Computed properties of MoCd4 (Im-3m)

This crystal was modelled from MoIn4 (Im-3m) by replacing In by Cd.

We optimised the atoms and lattice with plane-wave r2SCAN in our DFT code, keeping the symmetry. We then ran optB86b-vdW+SOC (VASP) on the result. For comparison we relaxed it with the hybrid HSE06 (our DFT code) and PBEsol (our DFT code).

Computing times, on virtual CPUs of a shared AMD EPYC server
Method | k-points | One run
r2SCAN (our DFT code) | 9×9×9 | 56 s on 1 CPU
r2SCAN (GPAW) | 9×9×9 | not given
PBEsol (our DFT code) | 9×9×9 | 33 s on 1 CPU
optB86b-vdW+SOC (VASP) | 9×9×9 | not given
TM (VASP) | 9×9×9 | not given
r2SCAN (our DFT code, second run) | 9×9×9 | 44 s on 1 CPU
HISS (our DFT code) | 7×7×7 | 1.7 min on 12 CPUs
HSE06 (our DFT code) | 7×7×7 | 1.7 min on 12 CPUs
PBEsol+DMFT (w2dynamics) | 12×12×12 | not given
One run is the wall time to compute the 5-atom cell from scratch, at fixed geometry with those k-points, plus any analysis of its bands, orbitals and charges, which differs between methods. DMFT's k-points and times are for primitive cells, which can have fewer atoms, and one run covers its bands and all the iterations of its loop.

r2SCAN tends to overstate a metal's moments. HSE06 tends to make a metal's bands too wide and its moments too large, so a GGA is often nearer to measurement. The density of states is a broadened average over interpolated bands, and can be 20% or more from the value at the Fermi level itself. Bulk MoCd4 was computed with parallel spins. At its relaxed geometry under PBEsol, the lower of two antiparallel starts ends about 20 meV per magnetic atom higher, and no other order was tried. That test may not hold for r2SCAN, which finds much larger moments.

Property | r2SCAN | HSE06 | PBEsol | optB86b-vdW+SOC
Formation energy (eV/atom) | 0.585 | 0.546 | 0.689 | n/a
Spin moment per atom (μB) | 0.72 | 0.80 | 0.44 | 0.45
Volume per atom (Å³) | 27.48 | 28.53 | 25.78 | n/a
Bulk modulus (GPa) | n/a | 41 | 53 | n/a
Density of states at E_F (states/eV per atom) | 0.68 | 0.28 | 0.74 | 0.78
Shear modulus (GPa) | n/a | 19 | 21 | n/a

It has no band gap in r2SCAN, and the states at the Fermi level are mainly Mo d and Cd p. It has none in HISS or HSE06 either. Dynamical mean-field theory (PBEsol+DMFT in w2dynamics; U = 3.2 eV and J = 0.53 eV on Mo d) describes the paramagnet at 600 K. Such results depend on U and J. The paramagnet is a bad metal, in which d electrons of Mo scatter too strongly to form quasiparticles, so it has no mass enhancement. It has unscreened d moments of up to 2.3 μB.

At 0 K, r2SCAN finds no imaginary vibration at the zone centre, though local-orbital WC in the program SIESTA finds it unstable, with imaginary vibration at the zone centre (down to 38i cm⁻¹). In r2SCAN it is unstable against its elements.

The crystal is cubic (Im-3m). Its primitive cell in POSCAR format:
MoCd4
1.0
-3.2507 3.2507 3.2507
3.2507 -3.2507 3.2507
3.2507 3.2507 -3.2507
Mo Cd
1 4
Direct
0 0 0
0.5 0.5 0.5
0.5 0 0
0 0 0.5
0 0.5 0